Relaxed structures: ScInSi2O7

The amount of N in ScInSi2O7 was varied, by putting it in place of one O atom (site 3 of 4) in cells of 33, 22 and 11 atoms. In each cell the atoms and the lattice relaxed.

N substituting for O (site 3 of 4) in ScInSi2O7 (C2), 4.76% N, spin-polarized, relaxed in PBEsol (VASP):
{"group": "C2", "cell": {"a": 12.73, "b": 8.599, "c": 7.17, "beta": 93.6}, "sites": [["In", "2b", 0, 0.973, 0.5], ["In", "4c", 0.1647, 0.4718, 0.1653], ["N", "2a", 0, 0.179, 0], ["O", "4c", 0.0036, 0.5084, 0.2771], ["O", "4c", 0.0093, 0.8219, 0.2694], ["O", "4c", 0.0573, 0.1687, 0.6666], ["O", "4c", 0.1067, 0.6683, 0.0033], ["O", "4c", 0.1561, 0.3216, 0.3994], ["O", "4c", 0.1619, 0.0082, 0.3919], ["O", "4c", 0.1677, 0.6744, 0.6688], ["O", "4c", 0.1749, 0.0068, 0.94], ["O", "4c", 0.1816, 0.3218, 0.9331], ["O", "4c", 0.2252, 0.6683, 0.3308], ["Sc", "2b", 0, 0.3566, 0.5], ["Sc", "4c", 0.165, 0.8559, 0.1659], ["Si", "4c", 0.0621, 0.6667, 0.7841], ["Si", "4c", 0.1097, 0.1663, 0.8824], ["Si", "4c", 0.2285, 0.1665, 0.4509]]}

N substituting for O (site 3 of 4) in ScInSi2O7 (C2), 7.14% N, spin-polarized, relaxed in PBEsol (VASP):
{"group": "C2", "cell": {"a": 10.191, "b": 8.606, "c": 6.598, "beta": 115.2}, "sites": [["In", "4c", 0.2461, 0.9448, 0.2468], ["N", "2a", 0, 0.2366, 0], ["O", "2b", 0, 0.7433, 0.5], ["O", "4c", 0.1076, 0.7484, 0.212], ["O", "4c", 0.1101, 0.2484, 0.7192], ["O", "4c", 0.1433, 0.9082, 0.8698], ["O", "4c", 0.1445, 0.409, 0.3803], ["O", "4c", 0.1448, 0.5951, 0.8839], ["O", "4c", 0.1477, 0.0955, 0.3984], ["Sc", "4c", 0.2467, 0.5603, 0.2466], ["Si", "4c", 0.0472, 0.7503, 0.7677], ["Si", "4c", 0.0501, 0.25, 0.2769]]}

N substituting for O (site 3 of 4) in ScInSi2O7 (C2), 14.3% N, spin-polarized, relaxed in PBEsol (VASP):
11
Lattice="-1.1388 0 4.6437 3.3072 -4.3241 -0.0694 3.3072 4.3241 -0.0694" pbc="T T T"
Sc 3.307 -1.641 -0.069
In 3.307 1.684 -0.069
O 1.404 -1.326 0.903
O 1.305 1.364 0.928
O 3.697 -0.011 1.235
Si 1.026 0.002 1.806
N 2.738 4.226 2.252
Si 4.449 0.002 2.699
O 1.778 -0.011 3.27
O 4.072 -1.326 3.602
O 4.171 1.364 3.577
